Trigonal Sr2TlIO6 from first principles

The starting structure is a calculated one from the Alexandria database (agm004952361).

The geometry is from r2SCAN (our DFT code, 500 eV cutoff) under symmetry constraints. Single-point runs followed with G0W0@PBE (ABINIT). Values from PBEsol (our DFT code) follow a separate relaxation.

Computing times, on virtual CPUs of a shared AMD EPYC server
Method | k-points | One run
r2SCAN (our DFT code) | 5×5×5 | 57 s on 1 CPU
PBEsol (our DFT code) | 5×5×5 | 31 s on 1 CPU
r2SCAN+D3(BJ) (our DFT code) | 5×5×5 | 46 s on 1 CPU
MS-PBEl (VASP) | 5×5×5 | not given
RS-DDH (our DFT code) | 3×3×3 | 62 s on 1 CPU
HSE06 (VASP) | 3×3×3 | not given
G0W0@PBE (ABINIT) | 2×2×2 | not given
evGW0@PBEsol (VASP) | 2×2×2 | not given
One run is the wall time to compute the 10-atom cell from scratch, at fixed geometry with those k-points, plus any analysis of its bands, orbitals and charges, which differs between methods. One run of RS-DDH (our DFT code) leaves out the run for its permittivity. Semilocal runs correct the energies, forces and stresses of HSE06 (VASP) for a coarse k-mesh, and a single run's time leaves them out.

The G0W0@PBE gap is rough, as its k-mesh is coarse. Spin-orbit coupling is left out of the properties listed below, though the crystal holds I and Tl. The formation energy's elemental references include the I2 molecule.

Property | r2SCAN | G0W0@PBE | PBEsol
Band gap (eV) | 2.92 | 4.13 | 2.14
Formation energy (eV/atom) | −1.697 | n/a | −1.632
Volume per atom (Å³) | 17.11 | n/a | 16.83
Mean static permittivity | 12.0 | n/a | 12.8
Bulk modulus (GPa) | n/a | n/a | 54
Harmonic-mean electron mass (m_e) | 1.006 | n/a | 0.984

In r2SCAN the gap is indirect; the valence edge is mainly O p and Tl s; the conduction edge is mainly O p and I s. The self-consistent evGW0@PBEsol in the program VASP gives a band gap of 4.56 eV. Local-orbital PBEsol in the program SIESTA disagrees on the harmonic-mean electron mass, giving 0.625 m_e.

At 0 K, r2SCAN finds no imaginary vibration at the zone centre.

The crystal is trigonal (R3). Its primitive cell in extended XYZ format, in Å:
10
Lattice="3.0255 1.7468 5.3973 -3.0255 1.7468 5.3973 0 -3.4936 5.3973" pbc="T T T"
O -0.814 -1.357 8.538
O -0.768 1.384 8.538
O 1.582 -0.027 8.538
O 0.784 -1.288 6.345
O -1.508 -0.035 6.345
O 0.724 1.323 6.345
Sr 0 0 12.63
Sr 0 0 4.19
I 0 0 7.525
Tl 0 0 16.167